Tetragonal Na2AgBiS4 from first principles

This crystal was derived from Na2AgAsS4 (I-4) by replacing As by Bi.

How was it computed?
We optimised the atoms and lattice with plane-wave HSE06 in VASP, keeping the symmetry. We then ran LAK (VASP) on the result. For comparison we relaxed it with r2SCAN (VASP).

Computing times, on virtual CPUs of a shared Intel Xeon server
Method | k-points | One run
HSE06 (VASP) | 3×3×3 | 11 min on 2 CPUs
r2SCAN (VASP) | 6×6×6 | 6 min on 1 CPU
LAK (VASP) | 6×6×6 | 8.2 min on 1 CPU
B1WC (VASP) | 3×3×3 | 2 min on 8 CPUs
One run is the wall time to compute the 8-atom cell from scratch, at fixed geometry with those k-points, plus any analysis of its bands, orbitals and charges, which differs between methods. Semilocal runs correct the energies, forces and stresses of HSE06 (VASP) for a coarse k-mesh, and a single run's time leaves them out.

The cell's proportions changed by 54% as it relaxed. Relaxed with PBEsol (VASP) in place of PBEsol (GPAW), this cell has proportions that differ by 2%, so its geometry is uncertain. Spin-orbit coupling is left out of the properties listed below, though the crystal holds Bi. The formation energy's elemental references include the S8 molecule. The HSE06 k-mesh is coarse, which can put its gap about 0.05 eV off.

What does the calculation predict?
Method | Band gap (eV) | Formation energy (eV/atom) | Volume per atom (Å³) | Harmonic-mean electron mass (m_e)
HSE06 | 1.58 | −0.486 | 28.04 | n/a
r2SCAN | 0.68 | −0.550 | 27.61 | 0.335
LAK | 0.96 | n/a | n/a | n/a

In HSE06 the gap is direct; the valence edge is mainly S p and Ag d. PBEsol in the program GPAW disagrees on the harmonic-mean electron mass, giving 0.194 m_e. Local-orbital LDA in the program SIESTA has no result, as its relaxation didn't settle in 14 steps. The machine-learned potential PET-MAD-S 1.6 has no result, as it relaxes the crystal to another structure.

Where are the atoms?
The crystal is tetragonal (I-4). Its primitive cell in extended XYZ format, in Å:
8
Lattice="-3.1683 3.1683 5.5859 3.1683 -3.1683 5.5859 3.1683 3.1683 -5.5859" pbc="T T T"
Na 0 0 0
Na 3.168 0 2.793
S 1.671 -1.341 6.982
S 1.827 1.497 -1.397
S 1.497 4.51 1.397
S 1.341 1.671 4.189
Bi 0 3.168 2.793
Ag 0 0 5.586